Relaxed structures: ZrTi3O8

In ZrTi3O8, every Ti atom was replaced by Si, Ge, Nb or Hf. Each began in the structure of ZrTi3O8, and the atoms and the lattice relaxed within its symmetry.

ZrTi3O8 (P2/m), relaxed in PBEsol (VASP):
{"group": "P2/m", "cell": {"a": 4.648, "b": 3.03, "c": 9.317, "beta": 90.16}, "sites": [["O", "2m", 0.1876, 0, 0.6642], ["O", "2m", 0.196, 0, 0.1459], ["O", "2n", 0.2889, 0.5, 0.3948], ["O", "2n", 0.3077, 0.5, 0.9043], ["Ti", "1d", 0.5, 0, 0], ["Ti", "2n", 0.0013, 0.5, 0.7595], ["Zr", "1g", 0.5, 0, 0.5]]}

ZrGe3O8 (P2/m), relaxed in PBEsol (VASP):
{"group": "P2/m", "cell": {"a": 4.53, "b": 2.979, "c": 9.119, "beta": 90.32}, "sites": [["Ge", "1d", 0.5, 0, 0], ["Ge", "2n", 0, 0.5, 0.7645], ["O", "2m", 0.1863, 0, 0.6705], ["O", "2m", 0.1936, 0, 0.1421], ["O", "2n", 0.2839, 0.5, 0.3902], ["O", "2n", 0.3115, 0.5, 0.9054], ["Zr", "1g", 0.5, 0, 0.5]]}

ZrGe3O8 (P2/m), held on the lattice of ZrTi3O8, relaxed in PBEsol (VASP):
{"group": "P2/m", "cell": {"a": 4.648, "b": 3.03, "c": 9.317, "beta": 90.16}, "sites": [["Ge", "1d", 0.5, 0, 0], ["Ge", "2n", 0.001, 0.5, 0.2362], ["O", "2m", 0.1822, 0, 0.6703], ["O", "2m", 0.1927, 0, 0.1434], ["O", "2n", 0.2889, 0.5, 0.3917], ["O", "2n", 0.3125, 0.5, 0.9063], ["Zr", "1g", 0.5, 0, 0.5]]}
